LiCu6Cd (P4/mmm)

This crystal was built from LiAu6Cd (P4/mmm; itself made from Au3Cd by substitution) by replacing Au by Cu.

Structure relaxed by PBEsol in the program Quantum ESPRESSO. Relaxed separately: the machine-learned potential PET-OMat-S.

Computing times, on virtual CPUs of a shared server
Method | k-points | One run
PBEsol (Quantum ESPRESSO) | 10×10×5 | 2.4 min on 8 CPUs
LAK (VASP) | 10×10×5 | not given
PET-OMat-S | n/a | under 1 s on 1 CPU
One run is the wall time to compute the 8-atom cell from scratch, at fixed geometry with those k-points, plus any analysis of its bands, orbitals and charges, which differs between methods.

The density of states is a broadened average over interpolated bands, and can be 20% or more from the value at the Fermi level itself.

Tetragonal, P4/mmm (No. 123), with a = 3.685 Å, c = 7.251 Å
Li 1b (0, 0, 1/2)
Cd 1a (0, 0, 0)
Cu 1c (1/2, 1/2, 0), 4i (0, 1/2, 0.265), 1d (1/2, 1/2, 1/2)

Property | PBEsol | PET-OMat-S
Formation energy (eV/atom) | 0.034 | 0.022
Volume per atom (Å³) | 12.31 | 12.97
Bulk modulus (GPa) | n/a | 102
Density of states at E_F (states/eV per atom) | 0.32 | n/a
Highest phonon at Γ (cm⁻¹) | n/a | 424

It has no band gap in PBEsol, and the states at the Fermi level are mainly Cu p and Cu d.

At 0 K, local-orbital AM05 in the program SIESTA finds no imaginary vibration at the zone centre. In PBEsol it is unstable against its elements.